Relaxed structures: KI

Films of KI with (110) faces were cut to different thicknesses. Each has the bulk's composition, and bare surfaces. The in-plane lattice was held at the bulk's, and all atoms relaxed.

The (110) surface of KI (Pm-3m), 6.1 Å film, relaxed in PBE (GPAW):
4
Lattice="4.3323 0 0 0 6.1268 0 0 0 16.072" pbc="T T F"
I 2.166 0 6.447
K 0 3.063 6.703
K 0 0 9.369
I 2.166 3.063 9.625

The (110) surface of KI (Pm-3m), 9.2 Å film, relaxed in PBE (GPAW):
6
Lattice="4.3323 0 0 0 6.1268 0 0 0 19.144" pbc="T T F"
I 2.166 0 6.476
K 0 3.063 6.633
K 0 0 9.572
I 2.166 3.063 9.572
K 0 3.063 12.511
I 2.166 0 12.668

The (110) surface of KI (Pm-3m), 12.3 Å film, relaxed in PBE (GPAW):
8
Lattice="4.3323 0 0 0 6.1268 0 0 0 22.2161" pbc="T T F"
I 2.166 0 6.465
K 0 3.063 6.649
K 0 0 9.511
I 2.166 3.063 9.588
I 2.166 0 12.628
K 0 3.063 12.705
K 0 0 15.567
I 2.166 3.063 15.751

The (110) surface of KI (Pm-3m), 15.4 Å film, relaxed in PBE (GPAW):
10
Lattice="4.3323 0 0 0 6.1268 0 0 0 25.2881" pbc="T T F"
I 2.166 0 6.465
K 0 3.063 6.642
K 0 0 9.525
I 2.166 3.063 9.58
I 2.166 0 12.644
K 0 3.063 12.644
I 2.166 3.063 15.708
K 0 0 15.763
K 0 3.063 18.646
I 2.166 0 18.823
